Relaxed structures from a DFT study of Li on C's site in C (Fd-3m)

They can include metastable forms and reference structures, such as a clean host or a free molecule. Learned potentials proposed many of the starting structures, and made any amorphous part.

A periodic cell (C127Li, charge +2, net moment 1 μB), relaxed in r2SCAN with forces of up to 0.23 eV/Å left:
128
Lattice="7.1195 -7.1195 0 7.1195 0 7.1195 0 -7.1195 7.1195" pbc="T T T"
C 4.885 -3.991 1.345
C 6.559 -5.697 1.424
C 3.139 -2.249 1.359
C 1.491 -0.657 1.556
C 5.786 -6.678 2.224
C 4.007 -4.894 2.225
C 2.229 -3.123 2.233
C 7.556 -8.478 2.256
C 6.675 -7.563 3.13
C 4.885 -5.775 3.128
C 8.451 -5.791 3.126
C 3.122 -4.003 3.116
C 6.663 -3.994 3.126
C 4.902 -2.223 3.121
C 3.14 -0.461 3.147
C 1.348 -2.254 3.152
C 7.553 -10.23 4.008
C 5.778 -8.452 4.011
C 9.348 -8.455 4.02
C 4.007 -6.677 4.003
C 7.562 -6.674 4.013
C 2.228 -4.886 3.996
C 5.788 -4.894 4.008
C 4.012 -3.111 4.008
C 6.671 -9.338 4.901
C 4.892 -7.56 4.902
C 8.454 -7.561 4.905
C 3.14 -5.761 4.87
C 6.675 -5.782 4.902
C 10.231 -5.781 4.9
C 1.348 -3.968 4.865
C 4.902 -3.998 4.896
C 8.454 -4.003 4.901
C 3.122 -2.219 4.901
C 6.663 -2.227 4.891
C 4.885 -0.446 4.889
C 7.556 -11.983 5.761
C 5.778 -10.228 5.787
C 9.348 -10.219 5.784
C 3.996 -8.449 5.79
C 7.561 -8.45 5.79
C 11.127 -8.447 5.792
C 2.226 -6.66 5.771
C 5.783 -6.671 5.789
C 9.343 -6.67 5.79
C 4.015 -4.886 5.783
C 7.563 -4.892 5.79
C 5.789 -3.11 5.792
C 1.49 -5.566 6.461
C 6.561 -0.524 6.594
C 6.675 -11.11 6.676
C 4.892 -9.337 6.679
C 8.454 -9.335 6.677
C 6.673 -7.56 6.679
C 10.232 -7.559 6.68
C 3.112 -7.55 6.688
C 4.897 -5.78 6.677
C 8.453 -5.782 6.679
C 12.005 -5.781 6.678
C 3.14 -3.973 6.657
C 6.676 -4.004 6.68
C 10.231 -4.003 6.678
C 4.885 -2.23 6.672
C 8.451 -2.228 6.688
Li 7.947 -13.785 7.573
C 5.788 -12.017 7.56
C 9.344 -11.995 7.558
C 4.007 -10.236 7.561
C 7.562 -10.226 7.564
C 11.127 -10.225 7.575
C 2.225 -8.465 7.578
C 5.783 -8.45 7.568
C 9.343 -8.449 7.568
C 12.908 -8.444 7.577
C 4.005 -6.671 7.568
C 7.563 -6.671 7.568
C 11.123 -6.671 7.568
C 5.783 -4.891 7.569
C 9.343 -4.893 7.568
C 7.562 -3.115 7.572
C 8.45 -11.114 8.448
C 3.112 -5.792 8.448
C 6.676 -9.337 8.456
C 10.231 -9.339 8.458
C 4.897 -7.561 8.459
C 8.453 -7.56 8.457
C 12.005 -7.56 8.458
C 6.673 -5.782 8.457
C 10.232 -5.782 8.457
C 4.892 -4.004 8.457
C 8.454 -4.007 8.459
C 6.675 -2.232 8.461
C 7.575 -12.029 9.33
C 11.116 -12.012 9.346
C 5.788 -10.231 9.344
C 9.341 -10.231 9.347
C 12.897 -10.233 9.349
C 11.121 -8.452 9.349
C 7.564 -8.45 9.347
C 5.783 -6.67 9.347
C 9.343 -6.671 9.346
C 7.561 -4.892 9.347
C 9.346 -13.801 9.365
C 4.015 -8.455 9.353
C 10.229 -11.122 10.236
C 8.454 -9.339 10.235
C 12.01 -9.341 10.239
C 6.675 -7.559 10.234
C 10.231 -7.561 10.236
C 4.892 -5.782 10.234
C 8.454 -5.78 10.232
C 6.671 -4.003 10.235
C 11.127 -13.784 11.134
C 9.342 -12.011 11.128
C 12.897 -12.009 11.125
C 7.575 -10.23 11.128
C 11.119 -10.231 11.128
C 5.789 -8.447 11.129
C 9.341 -8.45 11.128
C 7.562 -6.667 11.123
C 12.011 -11.12 12.017
C 10.23 -9.339 12.019
C 8.451 -7.551 12.01
C 6.675 -5.778 12.006
C 12.907 -13.783 12.913
C 11.12 -12.009 12.906
C 9.342 -10.23 12.908
C 7.575 -8.431 12.926

A periodic cell (C127Li, charge +2, net moment 1 μB), relaxed in r2SCAN with forces of up to 0.24 eV/Å left:
128
Lattice="7.1195 -7.1195 0 7.1195 0 7.1195 0 -7.1195 7.1195" pbc="T T T"
C 4.858 -3.984 1.33
C 3.122 -2.25 1.334
C 6.475 -5.658 1.445
C 1.465 -0.665 1.49
C 7.545 -8.487 2.225
C 5.757 -6.682 2.207
C 3.987 -4.895 2.207
C 2.213 -3.126 2.21
C 6.662 -7.567 3.104
C 4.859 -5.773 3.118
C 8.433 -5.801 3.101
C 3.104 -4.005 3.097
C 6.641 -3.99 3.113
C 1.332 -2.255 3.126
C 4.887 -2.222 3.105
C 3.126 -0.466 3.124
C 7.543 -10.236 3.986
C 5.766 -8.459 3.986
C 9.335 -8.46 3.997
C 3.991 -6.683 3.983
C 7.547 -6.681 3.989
C 2.214 -4.893 3.977
C 5.77 -4.896 3.991
C 3.997 -3.115 3.988
C 1.331 -3.977 4.847
C 6.659 -9.345 4.877
C 4.88 -7.567 4.877
C 8.442 -7.568 4.882
C 3.124 -5.77 4.851
C 6.66 -5.787 4.881
C 10.219 -5.788 4.877
C 4.887 -3.998 4.88
C 8.44 -4.011 4.875
C 3.112 -2.221 4.881
C 6.657 -2.226 4.877
C 4.884 -0.446 4.879
C 7.547 -11.995 5.734
C 2.216 -6.677 5.745
C 5.766 -10.236 5.763
C 9.335 -10.224 5.76
C 3.986 -8.457 5.764
C 7.548 -8.456 5.766
C 11.119 -8.449 5.773
C 5.769 -6.677 5.766
C 9.33 -6.677 5.767
C 4.001 -4.892 5.761
C 7.55 -4.898 5.767
C 5.779 -3.111 5.771
C 1.465 -5.615 6.434
C 3.126 -3.979 6.636
C 6.61 -0.491 6.61
C 6.663 -11.117 6.654
C 4.88 -9.344 6.654
C 8.442 -9.341 6.654
C 3.101 -7.563 6.66
C 6.66 -7.566 6.656
C 10.22 -7.564 6.658
C 4.884 -5.787 6.654
C 8.441 -5.788 6.656
C 11.992 -5.784 6.658
C 6.663 -4.009 6.657
C 10.218 -4.009 6.654
C 4.883 -2.224 6.655
C 8.441 -2.235 6.66
C 5.761 -12.012 7.538
C 9.334 -12.003 7.518
C 3.99 -10.238 7.537
C 7.546 -10.231 7.539
C 2.214 -8.476 7.543
C 5.77 -8.456 7.544
C 9.331 -8.455 7.545
C 3.993 -6.681 7.543
C 7.55 -6.676 7.545
C 11.109 -6.676 7.546
C 5.77 -4.898 7.545
C 9.329 -4.897 7.545
C 7.55 -3.121 7.547
C 11.117 -10.228 7.55
C 12.913 -8.436 7.559
Li 7.967 -13.491 7.851
C 8.432 -11.12 8.419
C 6.661 -9.342 8.433
C 10.219 -9.345 8.435
C 4.885 -7.568 8.435
C 8.441 -7.565 8.434
C 11.994 -7.563 8.441
C 3.103 -5.802 8.423
C 6.66 -5.788 8.434
C 10.217 -5.786 8.434
C 4.88 -4.01 8.434
C 8.441 -4.011 8.436
C 6.664 -2.237 8.439
C 9.338 -13.821 9.337
C 7.545 -12.029 9.312
C 11.103 -12.02 9.322
C 5.77 -10.23 9.325
C 9.327 -10.241 9.321
C 12.886 -10.24 9.326
C 4.001 -8.46 9.33
C 7.55 -8.456 9.323
C 11.108 -8.458 9.327
C 5.77 -6.677 9.325
C 9.329 -6.675 9.324
C 7.549 -4.897 9.324
C 10.215 -11.131 10.211
C 8.441 -9.346 10.21
C 11.998 -9.349 10.215
C 6.663 -7.565 10.212
C 10.218 -7.567 10.213
C 4.879 -5.788 10.211
C 8.44 -5.785 10.21
C 6.659 -4.009 10.213
C 11.118 -13.792 11.114
C 9.327 -12.021 11.101
C 12.885 -12.016 11.101
C 7.561 -10.234 11.106
C 11.106 -10.239 11.103
C 5.779 -8.451 11.111
C 9.329 -8.458 11.102
C 7.55 -6.675 11.1
C 11.997 -11.127 11.993
C 10.217 -9.348 11.993
C 8.441 -7.561 11.986
C 6.663 -5.783 11.983
C 12.91 -13.784 12.902
C 11.107 -12.016 12.882
C 9.329 -10.239 12.883
C 7.567 -8.437 12.903

A periodic cell (C127Li, charge +2, net moment 1 μB), relaxed in r2SCAN with forces of up to 0.19 eV/Å left:
128
Lattice="7.1195 -7.1195 0 7.1195 0 7.1195 0 -7.1195 7.1195" pbc="T T T"
C 3.114 -2.224 1.342
C 4.876 -3.988 1.359
C 1.373 -0.496 1.388
C 6.545 -5.674 1.539
C 7.554 -8.439 2.211
C 4.002 -4.895 2.233
C 2.222 -3.11 2.222
C 5.779 -6.685 2.254
C 6.675 -7.567 3.132
C 4.873 -5.778 3.145
C 8.457 -5.789 3.13
C 3.112 -4 3.114
C 6.66 -3.99 3.141
C 1.336 -2.224 3.114
C 4.89 -2.225 3.115
C 3.114 -0.451 3.115
C 7.567 -10.227 3.998
C 5.787 -8.462 4.014
C 9.342 -8.452 4
C 4.01 -6.684 4.009
C 7.567 -6.679 4.014
C 2.234 -4.893 3.998
C 5.787 -4.898 4.016
C 4.007 -3.115 4.005
C 6.68 -9.349 4.901
C 4.9 -7.57 4.902
C 8.457 -7.568 4.901
C 3.142 -5.779 4.876
C 6.679 -5.789 4.904
C 10.239 -5.791 4.902
C 1.351 -3.98 4.87
C 4.895 -4.008 4.898
C 8.46 -4.012 4.903
C 6.659 -2.25 4.88
C 3.112 -2.224 4.891
C 4.876 -0.467 4.878
C 7.604 -11.995 5.765
C 5.792 -10.243 5.792
C 9.353 -10.227 5.783
C 4.011 -8.461 5.79
C 7.568 -8.459 5.79
C 11.121 -8.462 5.785
C 2.259 -6.677 5.773
C 5.789 -6.68 5.791
C 9.347 -6.68 5.79
C 4.018 -4.896 5.785
C 7.569 -4.901 5.791
C 5.787 -3.125 5.789
C 1.543 -5.648 6.536
C 6.544 -0.649 6.561
C 6.694 -11.123 6.688
C 4.902 -9.348 6.68
C 8.46 -9.345 6.678
C 3.126 -7.563 6.676
C 6.68 -7.569 6.68
C 10.234 -7.571 6.679
C 4.903 -5.788 6.679
C 8.458 -5.79 6.681
C 12.011 -5.802 6.692
C 3.141 -3.987 6.668
C 6.679 -4.014 6.679
C 10.239 -4.012 6.681
C 4.872 -2.255 6.667
C 8.457 -2.238 6.679
Li 7.116 -13.292 7.065
C 5.786 -12.016 7.594
C 9.377 -12.003 7.569
C 4.002 -10.231 7.563
C 7.574 -10.236 7.573
C 11.129 -10.238 7.574
C 5.79 -8.458 7.57
C 9.348 -8.46 7.57
C 12.9 -8.481 7.576
C 2.205 -8.433 7.552
C 4.012 -6.677 7.567
C 7.568 -6.68 7.57
C 11.125 -6.684 7.575
C 5.789 -4.9 7.57
C 9.348 -4.9 7.57
C 7.567 -3.123 7.569
C 8.46 -11.128 8.456
C 6.681 -9.346 8.46
C 10.238 -9.35 8.46
C 4.9 -7.567 8.457
C 8.459 -7.569 8.459
C 12.01 -7.57 8.46
C 3.126 -5.786 8.454
C 6.68 -5.79 8.459
C 10.234 -5.789 8.461
C 4.9 -4.011 8.46
C 8.457 -4.011 8.458
C 6.676 -2.241 8.458
C 9.325 -13.783 9.325
C 4.002 -8.452 9.342
C 7.569 -8.459 9.349
C 5.79 -6.679 9.348
C 9.348 -6.68 9.349
C 7.568 -4.899 9.348
C 7.58 -12.021 9.362
C 11.131 -12.02 9.351
C 5.787 -10.231 9.351
C 9.35 -10.241 9.351
C 12.907 -10.243 9.352
C 11.127 -8.462 9.352
C 10.24 -11.132 10.241
C 12.019 -9.352 10.242
C 8.461 -9.349 10.238
C 6.68 -7.57 10.236
C 10.238 -7.57 10.239
C 4.902 -5.79 10.239
C 8.46 -5.788 10.234
C 6.68 -4.01 10.239
C 11.122 -13.793 11.122
C 9.351 -12.02 11.133
C 12.911 -12.022 11.133
C 7.58 -10.239 11.13
C 11.129 -10.242 11.132
C 5.787 -8.461 11.121
C 9.35 -8.461 11.13
C 7.574 -6.682 11.125
C 12.023 -11.134 12.024
C 10.24 -9.351 12.022
C 8.46 -7.565 12.016
C 6.694 -5.797 12.012
C 12.906 -13.823 12.906
C 11.132 -12.022 12.912
C 9.351 -10.242 12.91
C 7.581 -8.47 12.912

A periodic cell (C127Li, charge +1, net moment 2 μB), relaxed in r2SCAN with forces of up to 0.11 eV/Å left:
128
Lattice="7.1195 -7.1195 0 7.1195 0 7.1195 0 -7.1195 7.1195" pbc="T T T"
C 4.864 -3.982 1.347
C 3.129 -2.243 1.348
C 6.483 -5.659 1.463
C 1.473 -0.637 1.492
C 7.557 -8.476 2.249
C 5.751 -6.668 2.244
C 3.988 -4.89 2.235
C 2.218 -3.119 2.235
C 6.667 -7.56 3.125
C 4.865 -5.778 3.141
C 8.438 -5.792 3.122
C 3.106 -4.002 3.121
C 6.651 -3.988 3.136
C 1.329 -2.244 3.142
C 4.889 -2.22 3.127
C 3.124 -0.453 3.143
C 7.554 -10.233 4.011
C 5.773 -8.453 4.012
C 9.337 -8.457 4.021
C 3.993 -6.673 4.009
C 7.551 -6.675 4.014
C 2.218 -4.889 4.003
C 5.771 -4.89 4.018
C 3.998 -3.111 4.014
C 6.666 -9.343 4.901
C 4.886 -7.561 4.901
C 8.445 -7.563 4.904
C 3.126 -5.776 4.879
C 6.665 -5.781 4.904
C 10.224 -5.784 4.901
C 1.33 -3.982 4.879
C 4.89 -3.996 4.905
C 8.445 -4.005 4.901
C 3.111 -2.22 4.904
C 6.661 -2.221 4.899
C 4.882 -0.443 4.902
C 7.557 -11.996 5.766
C 5.772 -10.232 5.789
C 9.337 -10.224 5.787
C 3.994 -8.452 5.788
C 7.553 -8.452 5.791
C 11.115 -8.447 5.797
C 2.231 -6.668 5.766
C 5.774 -6.672 5.791
C 9.332 -6.672 5.792
C 4.003 -4.889 5.787
C 7.554 -4.892 5.793
C 5.78 -3.106 5.796
C 1.47 -5.635 6.488
C 6.599 -0.494 6.627
C 6.666 -11.12 6.681
C 4.884 -9.342 6.68
C 8.446 -9.34 6.68
C 3.109 -7.559 6.684
C 6.664 -7.563 6.681
C 10.223 -7.559 6.683
C 4.889 -5.781 6.68
C 8.444 -5.783 6.682
C 11.996 -5.78 6.684
C 3.125 -3.983 6.67
C 6.666 -4.003 6.683
C 10.223 -4.003 6.681
C 4.883 -2.223 6.68
C 8.448 -2.226 6.687
C 5.75 -11.998 7.574
C 9.343 -12.004 7.556
C 3.994 -10.234 7.571
C 7.549 -10.229 7.567
C 11.119 -10.225 7.574
C 2.232 -8.476 7.576
C 5.774 -8.453 7.569
C 9.331 -8.45 7.571
C 12.905 -8.438 7.58
C 4 -6.676 7.569
C 7.552 -6.673 7.569
C 11.111 -6.67 7.573
C 5.776 -4.894 7.572
C 9.331 -4.892 7.571
C 7.554 -3.113 7.572
Li 7.848 -13.54 7.829
C 8.435 -11.121 8.449
C 6.665 -9.339 8.462
C 10.222 -9.342 8.459
C 4.89 -7.565 8.462
C 8.444 -7.559 8.46
C 11.998 -7.559 8.463
C 3.109 -5.792 8.451
C 6.666 -5.784 8.462
C 10.221 -5.78 8.46
C 4.886 -4.003 8.458
C 8.445 -4.003 8.461
C 6.67 -2.227 8.463
C 7.544 -12.014 9.348
C 11.111 -12.014 9.348
C 9.331 -10.236 9.347
C 12.892 -10.232 9.35
C 7.555 -8.451 9.35
C 11.11 -8.453 9.349
C 9.334 -6.671 9.35
C 7.553 -4.892 9.349
C 9.345 -13.807 9.361
C 5.772 -10.225 9.353
C 4.003 -8.455 9.357
C 5.774 -6.672 9.351
C 10.223 -11.124 10.237
C 8.444 -9.342 10.238
C 12.004 -9.341 10.239
C 6.667 -7.561 10.24
C 10.223 -7.563 10.239
C 4.886 -5.783 10.24
C 8.445 -5.782 10.236
C 6.665 -4.002 10.238
C 11.12 -13.789 11.137
C 9.333 -12.014 11.127
C 12.894 -12.01 11.128
C 7.561 -10.227 11.136
C 11.112 -10.232 11.129
C 9.333 -8.452 11.129
C 5.777 -8.446 11.135
C 7.554 -6.67 11.128
C 12.003 -11.123 12.019
C 10.223 -9.343 12.019
C 8.445 -7.557 12.016
C 6.668 -5.781 12.015
C 12.903 -13.784 12.923
C 11.11 -12.011 12.91
C 9.333 -10.233 12.909
C 7.567 -8.433 12.931

A periodic cell (C127Li, charge +1), relaxed in r2SCAN with forces of up to 0.21 eV/Å left:
128
Lattice="7.1195 -7.1195 0 7.1195 0 7.1195 0 -7.1195 7.1195" pbc="T T T"
C 4.88 -3.995 1.345
C 6.566 -5.716 1.41
C 3.125 -2.245 1.356
C 1.437 -0.64 1.548
C 5.78 -6.676 2.227
C 4 -4.893 2.231
C 2.218 -3.121 2.24
C 7.548 -8.487 2.273
C 6.664 -7.565 3.135
C 4.88 -5.779 3.129
C 8.443 -5.792 3.129
C 3.112 -4.002 3.121
C 6.657 -3.998 3.126
C 4.891 -2.222 3.126
C 1.33 -2.252 3.157
C 3.126 -0.451 3.151
C 7.546 -10.229 4.015
C 5.766 -8.45 4.018
C 9.338 -8.454 4.027
C 4 -6.671 4.005
C 7.551 -6.674 4.018
C 2.219 -4.884 4.002
C 5.779 -4.893 4.012
C 4 -3.109 4.014
C 6.66 -9.337 4.906
C 4.879 -7.558 4.907
C 8.444 -7.561 4.91
C 3.126 -5.769 4.876
C 6.665 -5.782 4.906
C 10.222 -5.781 4.906
C 1.331 -3.967 4.871
C 4.891 -3.997 4.901
C 8.443 -4.001 4.906
C 3.111 -2.216 4.908
C 6.657 -2.222 4.901
C 4.88 -0.44 4.898
C 7.548 -11.971 5.755
C 5.767 -10.226 5.793
C 9.338 -10.217 5.789
C 3.982 -8.445 5.798
C 7.55 -8.449 5.795
C 11.12 -8.445 5.797
C 5.771 -6.67 5.795
C 9.332 -6.67 5.796
C 2.219 -6.646 5.767
C 4.002 -4.883 5.787
C 7.552 -4.891 5.796
C 5.779 -3.107 5.797
C 1.438 -5.579 6.48
C 6.565 -0.503 6.617
C 6.664 -11.11 6.678
C 4.879 -9.336 6.684
C 8.444 -9.334 6.683
C 6.662 -7.559 6.684
C 10.223 -7.558 6.684
C 3.092 -7.547 6.695
C 4.883 -5.778 6.682
C 8.443 -5.78 6.685
C 11.996 -5.779 6.683
C 3.125 -3.974 6.671
C 6.665 -4.002 6.686
C 10.222 -4 6.685
C 4.879 -2.225 6.682
C 8.442 -2.222 6.696
C 5.781 -12.019 7.566
C 9.336 -11.986 7.551
C 3.999 -10.237 7.571
C 7.551 -10.226 7.568
C 11.119 -10.222 7.576
C 2.217 -8.472 7.596
C 5.771 -8.448 7.573
C 9.333 -8.447 7.573
C 12.9 -8.441 7.582
Li 0.898 -6.674 7.569
C 3.989 -6.669 7.574
C 7.551 -6.669 7.574
C 11.113 -6.67 7.574
C 5.771 -4.891 7.574
C 9.332 -4.891 7.574
C 7.55 -3.113 7.578
C 8.443 -11.115 8.451
C 6.665 -9.337 8.461
C 10.222 -9.338 8.462
C 4.883 -7.561 8.464
C 8.443 -7.558 8.463
C 11.997 -7.56 8.464
C 3.092 -5.791 8.452
C 6.662 -5.78 8.463
C 10.223 -5.78 8.463
C 4.88 -4.003 8.463
C 8.444 -4.004 8.466
C 6.664 -2.229 8.47
C 7.569 -12.034 9.329
C 11.102 -12.013 9.35
C 5.779 -10.231 9.349
C 9.338 -13.812 9.379
C 9.33 -10.229 9.351
C 12.885 -10.232 9.354
C 4.002 -8.456 9.36
C 7.552 -8.447 9.351
C 11.11 -8.449 9.353
C 5.77 -6.669 9.352
C 9.333 -6.669 9.351
C 7.55 -4.89 9.353
C 10.217 -11.122 10.241
C 8.443 -9.337 10.241
C 11.998 -9.34 10.244
C 6.664 -7.556 10.241
C 10.222 -7.558 10.242
C 4.88 -5.78 10.24
C 8.445 -5.777 10.238
C 6.66 -4.001 10.242
C 11.118 -13.787 11.14
C 9.33 -12.012 11.134
C 12.885 -12.007 11.129
C 7.564 -10.229 11.133
C 11.106 -10.229 11.133
C 5.779 -8.446 11.135
C 9.33 -8.446 11.133
C 7.551 -6.664 11.129
C 11.998 -11.118 12.022
C 10.217 -9.337 12.025
C 8.443 -7.547 12.019
C 6.663 -5.773 12.012
C 12.899 -13.781 12.919
C 11.109 -12.009 12.913
C 9.329 -10.228 12.916
C 7.568 -8.425 12.936

A periodic cell (C127Li, charge +3), relaxed in r2SCAN with forces of up to 0.19 eV/Å left:
128
Lattice="7.1195 -7.1195 0 7.1195 0 7.1195 0 -7.1195 7.1195" pbc="T T T"
C 4.86 -3.979 1.36
C 3.134 -2.253 1.37
C 6.47 -5.641 1.487
C 1.499 -0.67 1.528
C 7.547 -8.469 2.241
C 5.759 -6.677 2.237
C 3.989 -4.891 2.234
C 2.219 -3.119 2.237
C 6.667 -7.561 3.132
C 4.86 -5.766 3.148
C 8.435 -5.794 3.129
C 3.109 -4.002 3.122
C 6.641 -3.982 3.142
C 4.891 -2.22 3.13
C 3.131 -0.472 3.149
C 1.344 -2.254 3.154
C 7.545 -10.232 4.011
C 5.77 -8.455 4.012
C 9.337 -8.454 4.022
C 3.992 -6.684 4.012
C 7.55 -6.675 4.016
C 2.218 -4.888 4.004
C 5.773 -4.891 4.018
C 4 -3.108 4.015
C 6.663 -9.34 4.903
C 4.885 -7.563 4.904
C 8.444 -7.562 4.908
C 3.132 -5.755 4.873
C 6.665 -5.783 4.907
C 10.22 -5.783 4.902
C 1.344 -3.971 4.869
C 4.892 -3.993 4.905
C 8.443 -4.006 4.902
C 3.115 -2.217 4.906
C 6.656 -2.223 4.899
C 4.881 -0.446 4.898
C 7.548 -12.004 5.771
C 5.771 -10.232 5.788
C 9.338 -10.221 5.787
C 3.992 -8.454 5.79
C 7.553 -8.451 5.792
C 11.119 -8.444 5.798
C 2.214 -6.684 5.779
C 5.775 -6.673 5.792
C 9.333 -6.671 5.793
C 4.006 -4.888 5.788
C 7.553 -4.892 5.793
C 5.78 -3.107 5.798
C 1.5 -5.599 6.45
C 6.597 -0.501 6.62
C 6.667 -11.114 6.682
C 4.885 -9.34 6.68
C 8.445 -9.336 6.681
C 3.112 -7.557 6.686
C 6.665 -7.562 6.681
C 10.221 -7.56 6.683
C 4.891 -5.783 6.68
C 8.443 -5.784 6.682
C 11.993 -5.782 6.683
C 3.134 -3.972 6.651
C 6.666 -4.005 6.684
C 10.22 -4.006 6.679
C 4.882 -2.222 6.676
C 8.442 -2.233 6.686
C 5.761 -12.009 7.564
C 9.333 -12.014 7.555
C 3.992 -10.232 7.559
C 7.551 -10.228 7.566
C 11.117 -10.227 7.58
C 2.213 -8.46 7.561
C 5.775 -8.452 7.57
C 9.333 -8.45 7.571
C 12.908 -8.436 7.583
C 4 -6.675 7.568
C 7.554 -6.671 7.572
C 11.111 -6.671 7.573
C 5.775 -4.892 7.572
C 9.333 -4.892 7.572
C 7.554 -3.115 7.573
Li 7.891 -13.526 7.828
C 8.434 -11.115 8.447
C 3.109 -5.795 8.446
C 6.665 -9.338 8.459
C 10.22 -9.34 8.461
C 4.89 -7.563 8.46
C 8.443 -7.562 8.459
C 11.993 -7.558 8.462
C 6.664 -5.784 8.459
C 10.219 -5.783 8.46
C 4.884 -4.006 8.459
C 8.443 -4.008 8.461
C 6.667 -2.233 8.462
C 9.331 -13.802 9.349
C 7.548 -12.022 9.341
C 11.108 -12.014 9.348
C 9.331 -10.236 9.347
C 7.554 -8.451 9.349
C 5.774 -10.225 9.351
C 12.89 -10.234 9.351
C 4.006 -8.454 9.354
C 11.111 -8.454 9.351
C 5.775 -6.671 9.35
C 9.333 -6.672 9.35
C 7.554 -4.892 9.351
C 10.219 -11.126 10.237
C 8.443 -9.342 10.236
C 12.001 -9.343 10.24
C 6.666 -7.56 10.236
C 10.22 -7.564 10.238
C 4.883 -5.783 10.235
C 8.443 -5.783 10.234
C 6.661 -4.005 10.237
C 11.117 -13.781 11.135
C 9.331 -12.014 11.128
C 12.89 -12.01 11.127
C 7.565 -10.229 11.133
C 11.11 -10.234 11.129
C 9.333 -8.456 11.127
C 5.78 -8.445 11.135
C 7.554 -6.671 11.126
C 12.001 -11.123 12.019
C 10.221 -9.343 12.02
C 8.443 -7.558 12.009
C 6.667 -5.781 12.008
C 12.907 -13.78 12.925
C 11.111 -12.011 12.908
C 9.333 -10.234 12.908
C 7.566 -8.436 12.926

A periodic cell (C127Li, charge +2, net moment 1 μB), relaxed in r2SCAN with forces of up to 0.17 eV/Å left:
128
Lattice="7.1195 -7.1195 0 7.1195 0 7.1195 0 -7.1195 7.1195" pbc="T T T"
C 4.862 -3.98 1.355
C 3.126 -2.247 1.36
C 6.485 -5.653 1.472
C 1.472 -0.661 1.523
C 5.764 -6.677 2.235
C 3.991 -4.891 2.232
C 2.216 -3.121 2.236
C 7.549 -8.481 2.253
C 6.666 -7.563 3.132
C 4.863 -5.769 3.144
C 8.438 -5.795 3.128
C 3.108 -4.001 3.123
C 6.645 -3.986 3.138
C 4.89 -2.219 3.129
C 3.13 -0.461 3.15
C 1.335 -2.251 3.153
C 7.545 -10.231 4.012
C 5.769 -8.454 4.013
C 9.338 -8.456 4.023
C 3.994 -6.68 4.009
C 7.551 -6.677 4.016
C 2.216 -4.888 4.002
C 5.774 -4.892 4.017
C 4 -3.11 4.014
C 6.662 -9.34 4.903
C 4.883 -7.562 4.904
C 8.445 -7.563 4.908
C 3.127 -5.764 4.876
C 6.665 -5.783 4.906
C 10.222 -5.783 4.903
C 1.335 -3.971 4.872
C 4.89 -3.994 4.905
C 8.444 -4.006 4.902
C 3.114 -2.217 4.907
C 6.659 -2.222 4.901
C 4.885 -0.442 4.902
C 7.549 -11.991 5.761
C 5.769 -10.231 5.789
C 9.338 -10.22 5.787
C 3.988 -8.452 5.791
C 7.552 -8.451 5.792
C 11.122 -8.445 5.797
C 2.218 -6.672 5.77
C 5.773 -6.673 5.792
C 9.333 -6.672 5.793
C 4.004 -4.888 5.787
C 7.553 -4.893 5.793
C 5.781 -3.108 5.797
C 1.471 -5.603 6.462
C 6.604 -0.494 6.628
C 6.665 -11.112 6.68
C 4.883 -9.339 6.68
C 8.445 -9.336 6.68
C 3.103 -7.556 6.686
C 6.664 -7.562 6.682
C 10.223 -7.56 6.683
C 4.887 -5.782 6.68
C 8.443 -5.783 6.682
C 11.996 -5.781 6.684
C 3.13 -3.974 6.661
C 6.666 -4.005 6.684
C 10.22 -4.004 6.68
C 4.886 -2.221 6.68
C 8.443 -2.23 6.686
C 5.766 -12.009 7.564
C 9.337 -12.002 7.55
C 3.994 -10.234 7.563
C 7.551 -10.228 7.566
C 11.12 -10.224 7.577
C 2.217 -8.47 7.57
C 5.773 -8.451 7.57
C 9.333 -8.45 7.571
C 12.911 -8.436 7.582
C 3.995 -6.675 7.568
C 7.553 -6.672 7.571
C 11.113 -6.671 7.572
C 5.773 -4.893 7.572
C 9.332 -4.893 7.572
C 7.553 -3.116 7.573
Li 7.929 -13.547 7.815
C 8.437 -11.116 8.447
C 3.103 -5.795 8.448
C 6.665 -9.338 8.459
C 10.222 -9.34 8.46
C 4.887 -7.563 8.461
C 8.443 -7.561 8.459
C 11.996 -7.559 8.462
C 6.664 -5.783 8.46
C 10.22 -5.782 8.46
C 4.883 -4.006 8.46
C 8.444 -4.007 8.462
C 6.667 -2.233 8.465
C 7.553 -12.026 9.336
C 11.106 -12.015 9.347
C 9.331 -10.235 9.348
C 7.553 -8.45 9.349
C 5.773 -6.671 9.35
C 9.332 -6.671 9.349
C 9.339 -13.812 9.362
C 5.774 -10.227 9.351
C 12.888 -10.235 9.352
C 4.004 -8.456 9.355
C 11.111 -8.453 9.351
C 7.551 -4.893 9.35
C 10.219 -11.126 10.237
C 8.444 -9.341 10.236
C 12.001 -9.343 10.24
C 6.666 -7.559 10.238
C 10.221 -7.563 10.238
C 4.883 -5.783 10.237
C 8.444 -5.781 10.235
C 6.661 -4.004 10.238
C 11.12 -13.786 11.138
C 9.331 -12.015 11.128
C 12.888 -12.01 11.127
C 7.565 -10.23 11.132
C 11.109 -10.233 11.129
C 9.332 -8.453 11.128
C 5.781 -8.446 11.135
C 7.553 -6.669 11.126
C 12.001 -11.122 12.019
C 10.22 -9.342 12.02
C 8.444 -7.556 12.012
C 6.666 -5.778 12.009
C 12.91 -13.781 12.924
C 11.111 -12.011 12.909
C 9.332 -10.234 12.909
C 7.569 -8.434 12.928
